Relaxed structures: MgRu2P

In MgRu2P, every Mg atom was replaced by Li, Cd, In or Hg. Each began in the structure of MgRu2P, and the atoms and the lattice relaxed within its symmetry.

MgRu2P (Cmcm), relaxed in PBEsol (VASP):
{"group": "Cmcm", "cell": {"a": 3.089, "b": 12.0, "c": 6.097}, "sites": [["Mg", "4c", 0, 0.0076, 0.75], ["P", "4c", 0, 0.2153, 0.25], ["Ru", "8f", 0, 0.3558, 0.5047]]}

LiRu2P (Cmcm), relaxed in PBEsol (VASP):
{"group": "Cmcm", "cell": {"a": 2.985, "b": 10.184, "c": 6.633}, "sites": [["Li", "4c", 0, 0.0225, 0.25], ["P", "4c", 0, 0.2249, 0.75], ["Ru", "8f", 0, 0.3658, 0.0189]]}

CdRu2P (Cmcm), relaxed in PBEsol (VASP):
{"group": "Cmcm", "cell": {"a": 3.033, "b": 13.118, "c": 6.016}, "sites": [["Cd", "4c", 0, 0.0066, 0.75], ["P", "4c", 0, 0.2151, 0.25], ["Ru", "8f", 0, 0.346, 0.0011]]}

InRu2P (Cmcm), relaxed in PBEsol (VASP):
{"group": "Cmcm", "cell": {"a": 3.051, "b": 13.164, "c": 5.994}, "sites": [["In", "4c", 0, 0.0079, 0.75], ["P", "4c", 0, 0.2184, 0.25], ["Ru", "8f", 0, 0.3494, 0.5026]]}

HgRu2P (Cmcm), relaxed in PBEsol (VASP):
{"group": "Cmcm", "cell": {"a": 3.038, "b": 13.314, "c": 6.012}, "sites": [["Hg", "4c", 0, 0.009, 0.75], ["P", "4c", 0, 0.2159, 0.25], ["Ru", "8f", 0, 0.3444, 0.0008]]}

InRu2P (Cmcm), held on the lattice of MgRu2P, relaxed in r2SCAN (VASP):
{"group": "Cmcm", "cell": {"a": 3.116, "b": 12.004, "c": 6.105}, "sites": [["In", "4c", 0, 0.0114, 0.75], ["P", "4c", 0, 0.2186, 0.25], ["Ru", "8f", 0, 0.3545, 0.5094]]}

InRu2P (Cmcm), held on the lattice of MgRu2P, relaxed in PBEsol (VASP):
{"group": "Cmcm", "cell": {"a": 3.089, "b": 12.0, "c": 6.097}, "sites": [["In", "4c", 0, 0.011, 0.75], ["P", "4c", 0, 0.2193, 0.25], ["Ru", "8f", 0, 0.3548, 0.5091]]}
